Relaxed structures: GaAl3N3P

Films of GaAl3N3P with (11-20) faces were cut to different thicknesses. Each has the bulk's composition, and bare surfaces. Indices refer to the conventional cell of the ordered crystal (P3m1). The in-plane lattice was held at the bulk's, and all atoms relaxed.

The (11-20) surface of GaAl3N3P (P3m1), 5.0 Å film, relaxed in PBE (VASP):
24
Lattice="11.0006 0 0 0 5.7347 0 0 0 16.3107" pbc="T T F"
P 7.549 1.217 5.931
Al 8.587 4.977 6.458
N 2.07 0.906 6.643
N 10.396 4.81 6.554
N 4.575 4.793 6.657
Ga 0.225 0.742 6.753
Al 5.407 0.681 6.755
Al 2.789 4.966 6.798
N 4.681 1.849 8.155
Al 8.444 1.779 8.155
Al 2.696 1.896 8.155
N 10.377 1.913 8.155
Ga 0.014 3.802 8.155
N 2.083 3.769 8.155
Al 5.115 3.755 8.155
P 7.482 3.87 8.155
Al 2.789 4.966 9.513
Ga 0.225 0.742 9.558
Al 5.407 0.681 9.556
N 2.07 0.906 9.668
N 4.575 4.793 9.653
N 10.396 4.81 9.756
Al 8.587 4.977 9.853
P 7.549 1.217 10.38

The (11-20) surface of GaAl3N3P (P3m1), 6.6 Å film, relaxed in PBE (VASP):
32
Lattice="11.0006 0 0 0 5.7347 0 0 0 17.9661" pbc="T T F"
P 7.538 1.185 5.759
Al 8.547 4.995 6.461
N 10.352 4.831 6.622
N 2.064 0.877 6.703
Ga 0.237 0.726 6.831
N 4.611 4.856 6.787
Al 5.486 0.717 6.865
Al 2.831 4.986 6.927
Al 8.52 1.826 7.869
Al 2.693 1.914 8.111
N 4.64 1.875 8.132
N 10.417 1.916 8.122
Ga 0.044 3.794 8.098
P 7.506 3.852 8.149
Al 5.145 3.748 8.16
N 2.094 3.779 8.179
N 2.094 0.912 9.787
Al 5.145 0.881 9.807
P 7.506 0.984 9.817
N 4.64 4.742 9.834
N 10.417 4.783 9.845
Ga 0.044 0.927 9.868
Al 2.693 4.781 9.855
Al 8.52 4.693 10.097
Al 2.831 2.119 11.039
Ga 0.237 3.594 11.135
Al 5.486 3.585 11.101
N 4.611 1.989 11.179
N 10.352 1.964 11.344
N 2.064 3.744 11.263
Al 8.547 2.127 11.505
P 7.538 4.052 12.208

The (11-20) surface of GaAl3N3P (P3m1), 8.3 Å film, relaxed in PBE (VASP):
40
Lattice="11.0006 0 0 0 5.7347 0 0 0 19.6215" pbc="T T F"
P 7.538 1.204 5.732
Al 8.584 5.002 6.339
N 10.383 4.834 6.595
N 2.079 0.896 6.745
Ga 0.253 0.73 6.834
N 4.615 4.87 6.81
Al 5.505 0.723 6.898
Al 2.84 4.998 6.947
Al 8.508 1.816 7.861
P 7.501 3.846 7.96
N 10.412 1.918 8.146
Ga 0.055 3.802 8.111
Al 2.697 1.915 8.182
N 4.648 1.889 8.204
N 2.087 3.778 8.202
Al 5.15 3.77 8.206
Al 5.107 0.879 9.811
Ga 0.075 0.954 9.811
N 2.119 0.955 9.811
P 7.511 0.988 9.811
N 4.572 4.715 9.811
Al 8.587 4.706 9.811
Al 2.633 4.757 9.811
N 10.495 4.757 9.811
Al 2.697 1.915 11.439
N 4.648 1.889 11.417
N 2.087 3.778 11.42
Al 5.15 3.77 11.415
N 10.412 1.918 11.476
Ga 0.055 3.802 11.51
P 7.501 3.846 11.662
Al 8.508 1.816 11.761
Al 5.505 0.723 12.723
Al 2.84 4.998 12.675
Ga 0.253 0.73 12.788
N 4.615 4.87 12.812
N 2.079 0.896 12.877
N 10.383 4.834 13.026
Al 8.584 5.002 13.283
P 7.538 1.204 13.89
